Fe3Co2Ni7 (P-4m2)

The starting structure is that of Ni3Fe (Pm-3m), with 2/9 of the Ni replaced by Co in one ordered arrangement.

How was it computed?
Structure relaxed by PBEsol in the program VASP. Relaxed separately: the machine-learned potential SevenNet-0 and r2SCAN (VASP).

Computing times, on virtual CPUs of a shared server
Method | k-points | One run
PBEsol (VASP) | 10×10×3 | 3.1 min on 4 CPUs
r2SCAN (VASP) | 10×10×3 | 6.9 min on 16 CPUs
SevenNet-0 | n/a | under 1 s on 1 CPU
One run is the wall time to compute the 12-atom cell from scratch, at fixed geometry with those k-points, plus any analysis of its bands, orbitals and charges, which differs between methods.

The spins were started parallel, and another order may lie lower.

What does the calculation predict?
Property | PBEsol | SevenNet-0 | r2SCAN
Formation energy (eV/atom) | −0.066 | −0.023 | n/a
Spin moment per atom (μB) | 1.32 | n/a | 1.42
Volume per atom (Å³) | 10.58 | 11.07 | 10.85
Bulk modulus (GPa) | n/a | 163 | n/a

It has no band gap in PBEsol, and the states at the Fermi level are mainly Ni d and Co d.

What is known of its stability?
At 0 K, SevenNet-0 finds no imaginary vibration in a supercell of 48 atoms.

Where are the atoms?
The crystal is tetragonal (P-4m2). Its primitive cell in JSON:
{"lattice_angstrom": [[-3.501, 0.0, 0.0], [0.0, -3.501, 0.0], [0.0, 0.0, 10.3558]], "species": ["Fe", "Fe", "Fe", "Co", "Co", "Ni", "Ni", "Ni", "Ni", "Ni", "Ni", "Ni"], "fractional": [[0.0, 0.0, 0.0], [0.0, 0.0, 0.6687], [0.0, 0.0, 0.3313], [0.5, 0.0, 0.8336], [0.0, 0.5, 0.1664], [0.0, 0.5, 0.8332], [0.5, 0.5, 0.0], [0.5, 0.0, 0.4996], [0.0, 0.5, 0.5004], [0.5, 0.5, 0.6673], [0.5, 0.0, 0.1668], [0.5, 0.5, 0.3327]]}